Relaxed structures: Li2ScBiS4

Films of Li2ScBiS4 with (010) faces were cut to different thicknesses. Each has the bulk's composition, and bare surfaces. Indices refer to the conventional cell of the ordered crystal (C2/m). The in-plane lattice was held at the bulk's, and all atoms relaxed.

The (010) surface of Li2ScBiS4 (C2/m), 3.8 Å film, relaxed in PBEsol (VASP):
16
Lattice="6.6747 0.0002 0 -2.12 12.1438 0 0 0 14.8881" pbc="T T F"
S 0.007 4.429 6.22
S 4.548 7.715 6.22
Bi 2.277 6.072 6.472
S 2.05 1.312 6.654
S 2.505 10.832 6.654
Li 4.699 3.074 6.996
Li -0.144 9.07 6.996
Sc 0 0 7.312
Sc -1.06 6.072 7.576
Li 0.916 2.999 7.892
Li 3.639 9.145 7.892
S 3.565 4.761 8.234
S 0.99 7.383 8.234
Bi 3.337 0 8.416
S 5.608 1.643 8.668
S -1.053 10.501 8.668

The (010) surface of Li2ScBiS4 (C2/m), 5.7 Å film, relaxed in PBEsol (VASP):
24
Lattice="6.6747 0.0002 0 -2.12 12.1438 0 0 0 16.7762" pbc="T T F"
S 1.944 1.377 6.378
S 2.611 10.767 6.378
Bi 2.277 6.072 6.505
S 0.028 4.635 6.59
S 4.527 7.509 6.59
Sc 0 0 6.741
Li 4.821 3.167 6.766
Li -0.266 8.977 6.766
Bi 3.337 0 8.388
S 5.61 1.55 8.388
Li 1.105 2.941 8.388
S 3.395 4.536 8.388
Sc -1.06 6.072 8.388
S 1.159 7.608 8.388
Li 3.45 9.203 8.388
S -1.055 10.594 8.388
Sc 0 0 10.035
Li 4.821 3.167 10.011
Li -0.266 8.977 10.011
S 0.028 4.635 10.186
S 4.527 7.509 10.186
Bi 2.277 6.072 10.271
S 1.944 1.377 10.398
S 2.611 10.767 10.398

The (010) surface of Li2ScBiS4 (C2/m), 7.6 Å film, relaxed in PBEsol (VASP):
32
Lattice="6.6747 0.0002 0 -2.12 12.1438 0 0 0 18.6643" pbc="T T F"
S 1.946 1.337 6.392
S -0.005 4.539 6.396
Bi 2.277 6.072 6.414
S 4.56 7.605 6.396
S 2.609 10.807 6.392
Li 4.854 3.108 6.906
Li -0.3 9.036 6.906
Sc 0 0 7.069
Li 1.114 3.093 7.974
Sc -1.06 6.072 7.983
Li 3.44 9.051 7.974
S 3.449 4.564 8.133
S 1.106 7.58 8.133
Bi 3.337 0 8.153
S 5.635 1.53 8.612
S -1.08 10.614 8.612
S -0.02 4.542 10.052
S 4.575 7.602 10.052
S 2.166 1.508 10.532
Bi 2.277 6.072 10.511
S 2.389 10.636 10.532
Sc 0 0 10.682
Li 4.5 2.979 10.691
Li 0.054 9.165 10.691
Sc -1.06 6.072 11.596
Li 0.76 2.964 11.758
Li 3.794 9.18 11.758
Bi 3.337 0 12.25
S 5.62 1.533 12.269
S 3.668 4.735 12.273
S 0.886 7.409 12.273
S -1.065 10.611 12.269

The (010) surface of Li2ScBiS4 (C2/m), 9.4 Å film, relaxed in PBEsol (VASP):
40
Lattice="6.6747 0.0002 0 -2.12 12.1438 0 0 0 20.5524" pbc="T T F"
S 1.931 1.357 6.29
S 2.624 10.787 6.29
Bi 2.277 6.072 6.502
S 0.029 4.585 6.631
S 4.526 7.559 6.631
Sc 0 0 6.847
Li 4.864 3.167 6.847
Li -0.309 8.977 6.847
Bi 3.337 0 8.128
Li 1.115 2.96 8.206
Li 3.439 9.184 8.206
S 3.427 4.521 8.261
Sc -1.06 6.072 8.329
S 1.128 7.623 8.261
S 5.627 1.526 8.457
S -1.072 10.618 8.457
Sc 0 0 10.276
S 2.055 1.538 10.276
Li 4.37 2.822 10.276
S -0.076 4.628 10.276
Bi 2.277 6.072 10.276
S 4.63 7.516 10.276
Li 0.185 9.322 10.276
S 2.499 10.606 10.276
S 5.627 1.526 12.096
S -1.072 10.618 12.096
Sc -1.06 6.072 12.224
Li 1.115 2.96 12.347
S 3.427 4.521 12.291
S 1.128 7.623 12.291
Li 3.439 9.184 12.347
Bi 3.337 0 12.424
Sc 0 0 13.706
Li 4.864 3.167 13.706
Li -0.309 8.977 13.706
S 0.029 4.585 13.922
S 4.526 7.559 13.922
Bi 2.277 6.072 14.051
S 1.931 1.357 14.263
S 2.624 10.787 14.263
